Computed properties of Fe2GeO (Cmmm)

Fe2GeO was built from Ti2SnO (Cmmm; itself made from ZrTi2O by substitution) by replacing Sn by Ge, then replacing Ti by Fe.

Method
VASP relaxed the cell in PBEsol, with PBE PAW potentials (O, Fe, Ge_d), a 520 eV cutoff, Gaussian smearing of 0.1 eV. A copy was also relaxed with PBE+U (GPAW; U = 4.0 eV on Fe 3d, U = 3.25 eV on V 3d) and the machine-learned potential MACE-MPA-0.

Computing times, on virtual CPUs of a shared server
Method | k-points | One run
PBEsol (VASP) | 9×9×14 | not given
PBE+U (GPAW) | 9×9×14 | 2.5 min on 8 CPUs
SCAN (VASP) | 9×9×14 | not given
MACE-MPA-0 | n/a | under 1 s on 1 CPU
One run is the wall time to compute the 4-atom cell from scratch, at fixed geometry with those k-points, plus any analysis of its bands, orbitals and charges, which differs between methods.

A machine-learned potential finds that this structure, once disturbed, distorts and gains at least 146 meV per atom. The density of states is a broadened average over interpolated bands, and can be 20% or more from the value at the Fermi level itself. The Fermi velocity is from interpolated bands, which at times puts it 10 to 20% too low. Bulk Fe2GeO was computed with parallel spins. At its relaxed geometry under PBEsol, the lower of two antiparallel starts ends about 90 meV per magnetic atom higher, and no other order was tried.

Structure
The crystal is orthorhombic (Cmmm). Its primitive cell in POSCAR format:
Fe2GeO
1.0
2.4537 -3.5847 0
2.4537 3.5847 0
0 0 2.6132
O Fe Ge
1 2 1
Direct
0.5 0.5 0
0.712 0.288 0.5
0.288 0.712 0.5
0 0 0

Stability
At 0 K, local-orbital PBE in the program CP2K finds it unstable, with imaginary vibration at the zone centre (down to 146i cm⁻¹).

Properties
Property | Method and value
Formation energy (eV/atom) | PBEsol gives −0.300
Spin moment per atom (μB) | PBEsol gives 1.23, PBE+U gives 1.83
Volume per atom (Å³) | PBEsol gives 11.49, MACE-MPA-0 gives 15.81
Bulk modulus (GPa) | MACE-MPA-0 gives 124
Density of states at E_F (states/eV per atom) | PBEsol gives 0.75, PBE+U gives 0.40
Mean Fermi velocity (10⁵ m/s) | PBEsol gives 2.6, PBE+U gives 5.0

It has no band gap in PBEsol, and the states at the Fermi level are mainly Fe d.